Computed properties of TiNbAg2Al4 (Pmm2)

This crystal was modelled from TaNbAg2Al4 (Pmm2; itself made from TaNbAl6 by substitution) by replacing Ta by Ti.

PBEsol: plane-wave DFT (VASP), gave the structure
PET-MAD-S 1.6: machine-learned potential, relaxed for itself

Computing times, on virtual CPUs of a shared server
Method | k-points | One run
PBEsol (VASP) | 9×9×4 | 92 s on 6 CPUs
PET-MAD-S 1.6 | n/a | under 1 s on 1 CPU
One run is the wall time to compute the 8-atom cell from scratch, at fixed geometry with those k-points, plus any analysis of its bands, orbitals and charges, which differs between methods.

A machine-learned potential finds that this structure, once disturbed, distorts and gains at least 13 meV per atom. The density of states is a broadened average over interpolated bands, and can be 20% or more from the value at the Fermi level itself.

data_TiNbAg2Al4
_symmetry_space_group_name_H-M 'Pmm2'
_symmetry_Int_Tables_number 25
_cell_length_a 3.817
_cell_length_b 3.924
_cell_length_c 8.65
_cell_angle_alpha 90
_cell_angle_beta 90
_cell_angle_gamma 90
loop_
_atom_site_label
_atom_site_fract_x
_atom_site_fract_y
_atom_site_fract_z
Al1 0.5 0.5 0.9904
Al2 0.5 0 0.7508
Al3 0 0.5 0.2501
Al4 0.5 0 0.2509
Nb1 0 0 0.004
Ag1 0 0 0.5111
Ag2 0 0.5 0.7454
Ti1 0.5 0.5 0.4974

Property | Method and value
Formation energy (eV/atom) | PBEsol gives −0.111, PET-MAD-S 1.6 gives −0.139
Volume per atom (Å³) | PBEsol gives 16.19, PET-MAD-S 1.6 gives 16.42
Bulk modulus (GPa) | PET-MAD-S 1.6 gives 102
Density of states at E_F (states/eV per atom) | PBEsol gives 0.89

It has no band gap in PBEsol.

At 0 K, PET-MAD-S 1.6 finds no imaginary vibration in a supercell of 32 atoms.